Computed properties of C11H6F3NOSe2 (P-1)

C11H6F3NOSe2 was built from C11H6F3NOS2 (P-1) by replacing S by Se.

Structure relaxed by HSE06+D3 in the program VASP. Relaxed separately: r2SCAN+D3(BJ) (our DFT code).

Computing times, on virtual CPUs of a shared Intel Xeon server
Method | k-points | One run
HSE06+D3 (VASP) | 3×3×1 | not given
r2SCAN+D3(BJ) (our DFT code) | 4×4×2 | 2.1 min on 4 CPUs
SCAN+rVV10 (VASP) | 4×4×2 | not given
r2SCAN+D4 (our DFT code) | 4×4×2 | 2.3 min on 2 CPUs
revM06 (VASP) | 3×2×1 | not given
One run is the wall time to compute the 48-atom cell from scratch, at fixed geometry with those k-points, plus any analysis of its bands, orbitals and charges, which differs between methods. Semilocal runs correct the energies, forces and stresses of HSE06+D3 (VASP) for a coarse k-mesh, and a single run's time leaves them out.

An atom moved by 0.8 Å as the cell relaxed, so its bonds may not be those that it was built with. The cell's proportions changed by 38% as it relaxed. The formation energy's elemental references include diamond-cubic C. HSE06+D3 (VASP): In tests on layered crystals, this functional mostly had a layer's own lattice within 1%, but put the layers 2 to 3% too far apart. The HSE06+D3 k-mesh is coarse, which can put its gap about 0.05 eV off.

data_C11H6F3NOSe2
_symmetry_space_group_name_H-M 'P-1'
_symmetry_Int_Tables_number 2
_cell_length_a 5.852
_cell_length_b 6.285
_cell_length_c 16.203
_cell_angle_alpha 83.96
_cell_angle_beta 83.27
_cell_angle_gamma 84.99
loop_
_atom_site_label
_atom_site_fract_x
_atom_site_fract_y
_atom_site_fract_z
H1 0.6054 0.0753 0.5702
H2 0.2654 0.4899 0.2298
H3 0.831 0.1585 0.2774
H4 0.0204 0.1438 0.7963
H5 0.3871 0.9218 0.0669
H6 0.2378 0.2369 0.1397
C1 0.3324 0.3055 0.5718
C2 0.3724 0.7169 0.3386
C3 0.5017 0.52 0.3106
C4 0.4247 0.416 0.2521
C5 0.5216 0.2261 0.2136
C6 0.7304 0.1132 0.231
C7 0.1823 0.0607 0.8113
C8 0.304 0.1278 0.8713
C9 0.515 0.023 0.8879
C10 0.4003 0.1531 0.1538
C11 0.1991 0.308 0.92
N1 0.5279 0.2076 0.5976
O1 0.2018 0.8081 0.3109
F1 0.0539 0.2368 0.9868
F2 0.6427 0.5873 0.0501
F3 0.0719 0.4545 0.8739
Se1 0.2367 0.5455 0.6311
Se2 0.1786 0.22 0.4936

Property | HSE06+D3 | r2SCAN+D3(BJ)
Band gap (eV) | 2.14 | 1.40
Formation energy (eV/atom) | n/a | −0.351
Volume per atom (Å³) | 12.22 | 11.77
Harmonic-mean hole mass (m_e) | n/a | 2.39

In HSE06+D3 the gap is direct. revM06 typically makes a semiconductor's gap 1.3 eV too wide. The hybrid revM06 in the program VASP disagrees on the band gap, giving 3.72 eV. The machine-learned potential SevenNet-0+D3(BJ) has no result, as it relaxes the crystal to another structure.